Relaxed structures: Y3Ag2Al

Films of Y3Ag2Al with (110) faces were cut to different thicknesses. Each has the bulk's composition, and bare surfaces. The in-plane lattice was held at the bulk's, and all atoms relaxed.

The (110) surface of Y3Ag2Al (P4/mmm), 5.0 Å film, relaxed in r2SCAN (VASP):
12
Lattice="10.9933 0 0 0 5.0891 0 0 0 15.5143" pbc="T T F"
Y 3.705 2.545 6.376
Y 7.288 2.545 6.376
Y 0 2.545 6.5
Al 5.497 0 6.591
Ag 1.919 0 6.795
Ag 9.074 0 6.795
Ag 1.919 2.545 8.719
Ag 9.074 2.545 8.719
Al 5.497 2.545 8.923
Y 0 0 9.014
Y 3.705 0 9.138
Y 7.288 0 9.138

The (110) surface of Y3Ag2Al (P4/mmm), 5.0 Å film, relaxed in PBEsol (Quantum ESPRESSO):
12
Lattice="10.882 0 0 0 5.0259 0 0 0 15.5143" pbc="T T F"
Y 3.641 2.513 6.375
Y 7.241 2.513 6.375
Y 0 2.513 6.493
Al 5.441 0 6.668
Ag 1.886 0 6.819
Ag 8.996 0 6.819
Ag 1.886 2.513 8.696
Ag 8.996 2.513 8.696
Al 5.441 2.513 8.847
Y 0 0 9.021
Y 3.641 0 9.139
Y 7.241 0 9.139

The (110) surface of Y3Ag2Al (P4/mmm), 7.5 Å film, relaxed in r2SCAN (VASP):
18
Lattice="10.9933 0 0 0 5.0891 0 0 0 18.0287" pbc="T T F"
Y 3.68 2.545 6.445
Y 7.313 2.545 6.445
Al 5.497 0 6.485
Y 0 2.545 6.474
Ag 1.875 0 6.659
Ag 9.119 0 6.659
Y 0 0 9.014
Y 3.642 0 9.014
Y 7.351 0 9.014
Ag 1.843 2.545 9.014
Al 5.497 2.545 9.014
Ag 9.151 2.545 9.014
Ag 1.875 0 11.37
Ag 9.119 0 11.37
Al 5.497 0 11.543
Y 0 2.545 11.554
Y 3.68 2.545 11.583
Y 7.313 2.545 11.583

The (110) surface of Y3Ag2Al (P4/mmm), 7.5 Å film, relaxed in PBEsol (Quantum ESPRESSO):
18
Lattice="10.882 0 0 0 5.0259 0 0 0 18.0287" pbc="T T F"
Al 5.441 0 6.513
Y 0 2.513 6.501
Y 3.638 2.513 6.481
Y 7.244 2.513 6.481
Ag 1.85 0 6.69
Ag 9.032 0 6.69
Y 0 0 9.014
Y 3.607 0 9.014
Y 7.275 0 9.014
Ag 1.822 2.513 9.014
Al 5.441 2.513 9.014
Ag 9.06 2.513 9.014
Ag 1.85 0 11.339
Ag 9.032 0 11.339
Al 5.441 0 11.515
Y 0 2.513 11.528
Y 3.638 2.513 11.548
Y 7.244 2.513 11.548

The (110) surface of Y3Ag2Al (P4/mmm), 10.1 Å film, relaxed in r2SCAN (VASP):
24
Lattice="10.9933 0 0 0 5.0891 0 0 0 20.543" pbc="T T F"
Y 0 2.545 6.425
Y 3.677 2.545 6.422
Y 7.317 2.545 6.422
Al 5.497 0 6.452
Ag 1.868 0 6.663
Ag 9.125 0 6.663
Ag 1.873 2.545 8.876
Ag 9.121 2.545 8.876
Y 0 0 9.004
Y 3.651 0 9.046
Y 7.342 0 9.046
Al 5.497 2.545 8.95
Y 0 2.545 11.539
Y 3.651 2.545 11.497
Y 7.342 2.545 11.497
Al 5.497 0 11.593
Ag 1.873 0 11.667
Ag 9.121 0 11.667
Ag 1.868 2.545 13.88
Ag 9.125 2.545 13.88
Y 0 0 14.118
Y 3.677 0 14.121
Y 7.317 0 14.121
Al 5.497 2.545 14.091

The (110) surface of Y3Ag2Al (P4/mmm), 10.1 Å film, relaxed in PBEsol (Quantum ESPRESSO):
24
Lattice="10.882 0 0 0 5.0259 0 0 0 20.543" pbc="T T F"
Al 5.441 0 6.522
Y 0 2.513 6.479
Y 3.633 2.513 6.453
Y 7.249 2.513 6.453
Ag 1.843 0 6.726
Ag 9.039 0 6.726
Ag 1.86 2.513 8.874
Al 5.441 2.513 8.938
Ag 9.022 2.513 8.874
Y 0 0 9.036
Y 3.618 0 9.075
Y 7.264 0 9.075
Y 0 2.513 11.507
Y 3.618 2.513 11.468
Y 7.264 2.513 11.468
Al 5.441 0 11.605
Ag 1.86 0 11.669
Ag 9.022 0 11.669
Ag 1.843 2.513 13.817
Ag 9.039 2.513 13.817
Al 5.441 2.513 14.021
Y 0 0 14.064
Y 3.633 0 14.09
Y 7.249 0 14.09
